Relaxed structures: CaMgFeH6

In CaMgFeH6, every Ca atom was replaced by Zn or Sr. Each began in the structure of CaMgFeH6, and the atoms and the lattice relaxed within its symmetry.

CaMgFeH6 (F-43m), relaxed in PBE (Quantum ESPRESSO):
{"group": "F-43m", "cell": {"a": 6.719}, "sites": [["Ca", "4d", 0.25, 0.25, 0.75], ["Fe", "4a", 0, 0, 0], ["H", "24f", 0, 0, 0.2355], ["Mg", "4c", 0.25, 0.25, 0.25]]}

ZnMgFeH6 (F-43m), relaxed in PBE (Quantum ESPRESSO):
{"group": "F-43m", "cell": {"a": 6.329}, "sites": [["Fe", "4a", 0, 0, 0], ["H", "24f", 0, 0, 0.2452], ["Mg", "4d", 0.25, 0.25, 0.75], ["Zn", "4c", 0.25, 0.25, 0.25]]}

SrMgFeH6 (F-43m), unstable to distortion according to a learned potential, relaxed in PBE (Quantum ESPRESSO):
{"group": "F-43m", "cell": {"a": 6.985}, "sites": [["Fe", "4a", 0, 0, 0], ["H", "24f", 0, 0, 0.2281], ["Mg", "4c", 0.25, 0.25, 0.25], ["Sr", "4d", 0.25, 0.25, 0.75]]}

SrMgFeH6 (F-43m), held on the lattice of CaMgFeH6, relaxed in PBEsol (VASP):
{"group": "F-43m", "cell": {"a": 6.642}, "sites": [["Fe", "4a", 0, 0, 0], ["H", "24f", 0, 0, 0.2367], ["Mg", "4c", 0.25, 0.25, 0.25], ["Sr", "4d", 0.25, 0.25, 0.75]]}

SrMgFeH6 (F-43m), held on the lattice of CaMgFeH6, relaxed in PBE (Quantum ESPRESSO):
{"group": "F-43m", "cell": {"a": 6.72}, "sites": [["Fe", "4a", 0, 0, 0], ["H", "24f", 0, 0, 0.2352], ["Mg", "4c", 0.25, 0.25, 0.25], ["Sr", "4d", 0.25, 0.25, 0.75]]}
